Relaxed structures: LaZnAsN

One point defect at a time was put into LaZnAsN: N vacancy; N-on-As antisite. The perfect cell has 32 atoms. Its lattice was held, and the atoms relaxed.

A neutral N vacancy in LaZnAsN (P63mc), 32-atom cell, relaxed in r2SCAN:
{"group": "P3m1", "cell": {"a": 8.019, "c": 11.792}, "sites": [["As", "1a", 0, 0, 0.2901], ["As", "1c", "2/3", "1/3", 0.8011], ["As", "3d", 0.1695, 0.3391, 0.7996], ["As", "3d", 0.502, 0.0041, 0.2852], ["La", "1a", 0, 0, 0.9929], ["La", "1c", "2/3", "1/3", 0.4994], ["La", "3d", 0.1657, 0.3313, 0.5019], ["La", "3d", 0.5084, 0.0169, 0.9938], ["N", "1b", "1/3", "2/3", 0.5459], ["N", "3d", 0.3353, 0.1676, 0.5523], ["N", "3d", 0.3416, 0.1708, 0.0414], ["Zn", "1b", "1/3", "2/3", 0.2627], ["Zn", "1b", "1/3", "2/3", 0.7104], ["Zn", "3d", 0.3292, 0.1646, 0.2073], ["Zn", "3d", 0.3348, 0.1674, 0.7163]]}

A neutral N vacancy in LaZnAsN (P63mc), 32-atom cell, relaxed in PBEsol:
{"group": "P3m1", "cell": {"a": 7.988, "c": 11.459}, "sites": [["As", "1b", "1/3", "2/3", 0.8006], ["As", "1c", "2/3", "1/3", 0.2923], ["As", "3d", 0.1695, 0.339, 0.2873], ["As", "3d", 0.3283, 0.1642, 0.8], ["La", "1b", "1/3", "2/3", 0.4995], ["La", "1c", "2/3", "1/3", 0.9924], ["La", "3d", 0.1747, 0.3495, 0.9928], ["La", "3d", 0.3356, 0.1678, 0.5014], ["N", "1a", 0, 0, 0.5426], ["N", "3d", 0.0017, 0.5009, 0.5494], ["N", "3d", 0.0078, 0.5039, 0.0394], ["Zn", "1a", 0, 0, 0.2648], ["Zn", "1a", 0, 0, 0.712], ["Zn", "3d", 0.0008, 0.5004, 0.7179], ["Zn", "3d", 0.5024, 0.0048, 0.209]]}

A neutral N-on-As antisite in LaZnAsN (P63mc), 32-atom cell, relaxed in r2SCAN:
{"group": "P3m1", "cell": {"a": 8.019, "c": 11.792}, "sites": [["As", "1c", "2/3", "1/3", 0.7965], ["As", "3d", 0.1741, 0.3482, 0.7951], ["As", "3d", 0.5058, 0.0115, 0.29], ["La", "1a", 0, 0, 0.9772], ["La", "1c", "2/3", "1/3", 0.5052], ["La", "3d", 0.1628, 0.3256, 0.4816], ["La", "3d", 0.5012, 0.0024, 0.0146], ["N", "1a", 0, 0, 0.3042], ["N", "1b", "1/3", "2/3", 0.0563], ["N", "1b", "1/3", "2/3", 0.5321], ["N", "3d", 0.3145, 0.1572, 0.06], ["N", "3d", 0.3276, 0.1638, 0.5464], ["Zn", "1b", "1/3", "2/3", 0.2202], ["Zn", "1b", "1/3", "2/3", 0.6934], ["Zn", "3d", 0.2548, 0.1274, 0.2216], ["Zn", "3d", 0.3246, 0.1623, 0.7098]]}

A neutral N-on-As antisite in LaZnAsN (P63mc), 32-atom cell, relaxed in PBEsol:
{"group": "P3m1", "cell": {"a": 7.988, "c": 11.459}, "sites": [["As", "1c", "2/3", "1/3", 0.7982], ["As", "3d", 0.1754, 0.3508, 0.7967], ["As", "3d", 0.5077, 0.0155, 0.291], ["La", "1a", 0, 0, 0.9742], ["La", "1c", "2/3", "1/3", 0.5068], ["La", "3d", 0.1621, 0.3242, 0.4799], ["La", "3d", 0.5013, 0.0027, 0.0131], ["N", "1a", 0, 0, 0.3089], ["N", "1b", "1/3", "2/3", 0.0542], ["N", "1b", "1/3", "2/3", 0.5273], ["N", "3d", 0.3145, 0.1572, 0.0575], ["N", "3d", 0.3272, 0.1636, 0.5452], ["Zn", "1b", "1/3", "2/3", 0.2228], ["Zn", "1b", "1/3", "2/3", 0.6924], ["Zn", "3d", 0.2549, 0.1275, 0.2229], ["Zn", "3d", 0.3242, 0.1621, 0.713]]}
